Relaxed structures: KNaNb2O6

In KNaNb2O6, one K atom in 4 was replaced by Li or Sr. All runs used one cell of 40 atoms, in which the atoms and the lattice relaxed.

KNaNb2O6 (Pm), relaxed in r2SCAN+rVV10:
{"group": "Pm", "cell": {"a": 4.027, "b": 3.937, "c": 7.952, "beta": 90.35}, "sites": [["K", "1a", 0.003, 0, 0.9977], ["Na", "1a", 0.9541, 0, 0.5055], ["Nb", "1b", 0.4856, 0.5, 0.7498], ["Nb", "1b", 0.4886, 0.5, 0.2554], ["O", "1a", 0.529, 0, 0.733], ["O", "1a", 0.5324, 0, 0.2419], ["O", "1b", 0.024, 0.5, 0.7343], ["O", "1b", 0.027, 0.5, 0.2465], ["O", "1b", 0.5205, 0.5, 0.9889], ["O", "1b", 0.5364, 0.5, 0.4912]]}

Li substituting for K in KNaNb2O6 (Pm), 1 in 4, relaxed in r2SCAN:
40
Lattice="-8.2056 0 -0.0276 -4.1028 -7.8667 -0.0138 4.0738 0 7.8828" pbc="T T T"
O -5.935 0 1.84
Nb -6.238 -5.922 1.905
O -5.995 -3.934 1.941
O -8.045 -1.959 1.944
Nb -6.21 -1.981 1.943
Nb -2.136 -1.945 1.919
O -1.882 0 1.942
O -8.057 -5.878 1.97
O -3.942 -5.908 1.958
Nb -2.108 -5.886 1.957
O -1.892 -3.933 1.955
O -3.954 -1.989 1.984
O -5.961 -5.94 3.869
O -1.857 -5.94 3.884
Na -4.361 -3.934 3.879
Na -0.258 -3.932 3.893
O -5.959 -1.927 3.87
O -1.858 -1.927 3.882
Na -4.362 0 3.851
Na -0.26 0 3.922
O -8.06 -5.908 5.782
Nb -6.225 -5.886 5.802
O -3.968 -5.877 5.767
O -6.01 -3.933 5.795
O -1.907 -3.934 5.809
O -3.957 -1.959 5.796
Nb -2.123 -1.981 5.816
O 0.135 -1.989 5.781
O 2.207 0 5.835
Nb -2.15 -5.922 5.853
Nb 1.953 -1.945 5.867
O -1.847 0 5.91
O -6.007 -5.95 7.803
O -1.943 -5.873 7.817
K -4.114 -3.941 7.812
K -0.011 -3.926 7.826
O 2.16 -1.993 7.831
O -1.905 -1.916 7.817
Li -1.13 0 7.822
K 4.048 0 7.84

Li substituting for K in KNaNb2O6 (Pm), 1 in 4, relaxed in PBEsol:
40
Lattice="-8.1228 0 -0.0266 -4.0614 -7.8645 -0.0133 4.0318 0 7.8805" pbc="T T T"
O -5.885 0 1.837
Nb -6.16 -5.919 1.906
O -3.923 -5.906 1.949
O -5.944 -3.932 1.937
O -7.984 -1.959 1.936
Nb -6.137 -1.979 1.942
Nb -2.099 -1.945 1.92
O -1.874 0 1.936
O -7.992 -5.876 1.962
Nb -2.076 -5.885 1.955
O -1.882 -3.932 1.951
O -3.93 -1.988 1.975
O -5.918 -5.939 3.868
O -1.857 -5.939 3.882
Na -4.272 -3.932 3.881
Na -0.21 -3.932 3.895
O -5.919 -1.925 3.869
O -1.857 -1.925 3.882
Na -4.276 0 3.851
Na -0.215 0 3.926
O -7.999 -5.905 5.787
Nb -6.152 -5.884 5.807
O -3.945 -5.876 5.775
O -5.959 -3.932 5.794
O -1.897 -3.932 5.807
O -3.938 -1.96 5.8
Nb -2.091 -1.98 5.82
O 0.117 -1.988 5.789
O 2.174 0 5.834
Nb -2.114 -5.919 5.857
Nb 1.947 -1.945 5.87
O -1.84 0 5.907
O -5.952 -5.946 7.8
O -1.926 -5.871 7.815
K -4.069 -3.941 7.813
K -0.008 -3.924 7.826
O 2.136 -1.994 7.828
O -1.89 -1.918 7.814
Li -1.108 0 7.82
K 4.006 0 7.839

Li substituting for K in KNaNb2O6 (Pm), 1 in 4, relaxed in r2SCAN+rVV10:
40
Lattice="-8.1383 0 -0.0277 -4.0691 -7.8582 -0.0139 4.0406 0 7.8735" pbc="T T T"
O -5.888 0 1.831
Nb -6.18 -5.915 1.902
O -5.951 -3.93 1.948
O -7.995 -1.956 1.94
Nb -6.153 -1.978 1.939
Nb -2.111 -1.943 1.916
O -1.873 0 1.933
O -8.005 -5.869 1.966
O -3.926 -5.902 1.954
Nb -2.084 -5.881 1.953
O -1.882 -3.928 1.962
O -3.936 -1.989 1.98
Na -4.301 0 3.846
O -5.921 -5.943 3.864
O -1.85 -5.944 3.879
Na -4.299 -3.93 3.874
Na -0.23 -3.928 3.888
O -5.919 -1.915 3.866
O -1.852 -1.915 3.878
Na -0.232 0 3.917
O -8.011 -5.902 5.777
Nb -6.169 -5.88 5.796
O -3.949 -5.87 5.763
Nb -2.124 -5.915 5.846
O -5.965 -3.929 5.78
O -1.896 -3.93 5.793
O -3.941 -1.957 5.791
Nb -2.1 -1.978 5.809
O 0.12 -1.989 5.776
O 2.183 0 5.835
Nb 1.945 -1.943 5.86
O -1.835 0 5.91
O -5.96 -5.937 7.794
O -1.928 -5.86 7.808
K -4.075 -3.936 7.803
K -0.005 -3.923 7.817
O 2.141 -1.998 7.822
O -1.891 -1.922 7.808
K -4.117 0 7.803
Li -1.091 0 7.812

Sr substituting for K in KNaNb2O6 (Pm), 1 in 4, relaxed in r2SCAN:
{"group": "Fmm2", "cell": {"a": 7.958, "b": 15.879, "c": 15.87}, "sites": [["K", "4a", 0, 0, 0.0022], ["K", "8c", 0, 0.249, 0.0023], ["Na", "4a", 0, 0, 0.2544], ["Na", "4a", 0, 0, 0.7505], ["Na", "8c", 0, 0.25, 0.2524], ["Nb", "16e", 0.2493, 0.125, 0.1291], ["Nb", "16e", 0.2493, 0.1251, 0.8756], ["O", "8b", 0.25, 0.25, 0.1376], ["O", "8b", 0.25, 0.25, 0.3666], ["O", "8c", 0, 0.1239, 0.1295], ["O", "8c", 0, 0.1239, 0.875], ["O", "8c", 0, 0.1241, 0.3764], ["O", "8c", 0, 0.1241, 0.628], ["O", "8d", 0.2421, 0, 0.6189], ["O", "8d", 0.2421, 0, 0.3853], ["O", "16e", 0.2457, 0.129, 0.5021], ["O", "16e", 0.25, 0.1139, 0.7522], ["Sr", "4a", 0, 0, 0.5023]]}

Sr substituting for K in KNaNb2O6 (Pm), 1 in 4, relaxed in PBEsol:
{"group": "Fmm2", "cell": {"a": 7.94, "b": 15.852, "c": 15.844}, "sites": [["K", "4a", 0, 0, 0.0023], ["K", "8c", 0, 0.249, 0.0023], ["Na", "4a", 0, 0, 0.2541], ["Na", "4a", 0, 0, 0.7505], ["Na", "8c", 0, 0.25, 0.2523], ["Nb", "16e", 0.2494, 0.1251, 0.1288], ["Nb", "16e", 0.2494, 0.1251, 0.8758], ["O", "8b", 0.25, 0.25, 0.1365], ["O", "8b", 0.25, 0.25, 0.368], ["O", "8c", 0, 0.1238, 0.8754], ["O", "8c", 0, 0.1238, 0.1291], ["O", "8c", 0, 0.124, 0.6277], ["O", "8c", 0, 0.124, 0.3768], ["O", "8d", 0.2419, 0, 0.385], ["O", "8d", 0.242, 0, 0.6195], ["O", "16e", 0.2455, 0.1285, 0.5022], ["O", "16e", 0.25, 0.1151, 0.2522], ["Sr", "4a", 0, 0, 0.5023]]}

Sr substituting for K in KNaNb2O6 (Pm), 1 in 4, relaxed in r2SCAN+rVV10:
{"group": "Fmm2", "cell": {"a": 7.948, "b": 15.824, "c": 15.807}, "sites": [["K", "4a", 0, 0, 0.0078], ["K", "8c", 0, 0.249, 0.0077], ["Na", "4a", 0, 0, 0.2594], ["Na", "4a", 0, 0, 0.7556], ["Na", "8c", 0, 0.25, 0.2577], ["Nb", "16e", 0.2492, 0.1249, 0.8809], ["Nb", "16e", 0.2492, 0.125, 0.1345], ["O", "8b", 0.25, 0.25, 0.1465], ["O", "8b", 0.25, 0.25, 0.3694], ["O", "8c", 0, 0.124, 0.8804], ["O", "8c", 0, 0.124, 0.1353], ["O", "8c", 0, 0.1242, 0.382], ["O", "8c", 0, 0.1243, 0.6338], ["O", "8d", 0.242, 0, 0.6219], ["O", "8d", 0.2421, 0, 0.394], ["O", "16e", 0.2462, 0.1314, 0.5079], ["O", "16e", 0.2499, 0.11, 0.2579], ["Sr", "4a", 0, 0, 0.5077]]}
